Crystal record: NaAgCdSe2 (P3m1)

The starting structure is a calculated one, made by putting other elements into a structure from the Materials Project or the Crystallography Open Database and relaxing it with the learned potential PET-OMat.

We optimised the atoms and lattice with plane-wave r2SCAN in VASP, keeping the symmetry. We then ran RPA@r2SCAN (VASP) on the result. For comparison we relaxed it with the hybrid HSE06 (VASP) and PBEsol (VASP).

Computing times, on virtual CPUs of a shared Intel Xeon server
Method | k-points | One run
r2SCAN (VASP) | 7×7×4 | not given
r2SCAN (GPAW) | 7×7×4 | 2 min on 2 CPUs
PBEsol (VASP) | 7×7×4 | not given
TPSS (VASP) | 7×7×4 | not given
r2SCAN-L (VASP) | 7×7×4 | not given
CAM-B3LYP (VASP) | 4×4×2 | not given
HSE06 (VASP) | 4×4×2 | not given
RPA@r2SCAN (VASP) | n/a | not given
One run is the wall time to compute the 5-atom cell from scratch, at fixed geometry with those k-points, plus any analysis of its bands, orbitals and charges, which differs between methods. Semilocal runs correct the energies, forces and stresses of HSE06 (VASP) for a coarse k-mesh, and a single run's time leaves them out. The RPA's time for a cell covers about twenty starts of its program, on the primitive cell and several k-meshes, which count as one run.

The RPA's numerical error is about 5 meV per atom in a crystal with a clear gap and 15 in one without, or at times three times that, so it doesn't resolve smaller differences. The HSE06 k-mesh is coarse, which can put its gap about 0.1 eV off.

Property | Method and value
Band gap (eV) | r2SCAN gives 0.26, HSE06 gives 0.72, PBEsol gives 0.00
Formation energy (eV/atom) | r2SCAN gives −0.736, HSE06 gives −0.727, PBEsol gives −0.569, RPA@r2SCAN gives −0.736
Volume per atom (Å³) | r2SCAN gives 24.12, HSE06 gives 24.59, PBEsol gives 23.47
Bulk modulus (GPa) | PBEsol gives 34
Shear modulus (GPa) | PBEsol gives 13
Debye temperature from elasticity (K) | PBEsol gives 177

The r2SCAN gap is so narrow that the bands may be crossed or inverted. CAM-B3LYP typically makes a semiconductor's gap 2.5 eV too wide. The hybrid CAM-B3LYP in the program VASP disagrees on the band gap, giving 3.32 eV.

At 0 K, PBEsol finds no imaginary vibration at the zone centre.

The crystal is trigonal, P3m1 (No. 156), with a = 4.381 Å, c = 7.255 Å. Its sites are Na 1a (0, 0, 0.997); Se 1b (1/3, 2/3, 0.734), 1c (2/3, 1/3, 0.215); Ag 1b (1/3, 2/3, 0.324); Cd 1c (2/3, 1/3, 0.586).